Relaxed structures: SrCaCd4Sb4

In SrCaCd4Sb4, every Sb atom was replaced by P or As. Each began in the structure of SrCaCd4Sb4, and the atoms and the lattice relaxed within its symmetry.

SrCaCd4As4 (C2/m), relaxed in PBEsol:
{"group": "C2/m", "cell": {"a": 16.318, "b": 4.407, "c": 7.622, "beta": 117.84}, "sites": [["As", "4i", 0.121, 0.5, 0.2919], ["As", "4i", 0.1211, 0, 0.7838], ["Ca", "2d", 0, 0.5, 0.5], ["Cd", "4i", 0.183, 0.5, 0.0169], ["Cd", "4i", 0.1842, 0, 0.5167], ["Sr", "2a", 0, 0, 0]]}

SrCaCd4As4 (C2/m), held on the lattice of SrCaCd4Sb4, relaxed in r2SCAN:
{"group": "C2/m", "cell": {"a": 17.537, "b": 4.72, "c": 8.163, "beta": 117.74}, "sites": [["As", "4i", 0.1281, 0.5, 0.9576], ["As", "4i", 0.1284, 0, 0.4649], ["Ca", "2d", 0, 0.5, 0.5], ["Cd", "4i", 0.1838, 0.5, 0.35], ["Cd", "4i", 0.1841, 0, 0.8511], ["Sr", "2a", 0, 0, 0]]}

SrCaCd4As4 (C2/m), held on the lattice of SrCaCd4Sb4, relaxed in PBEsol:
{"group": "C2/m", "cell": {"a": 17.238, "b": 4.674, "c": 8.079, "beta": 117.93}, "sites": [["As", "4i", 0.1272, 0.5, 0.2976], ["As", "4i", 0.1275, 0, 0.791], ["Ca", "2d", 0, 0.5, 0.5], ["Cd", "4i", 0.1834, 0.5, 0.0171], ["Cd", "4i", 0.1838, 0, 0.5168], ["Sr", "2a", 0, 0, 0]]}
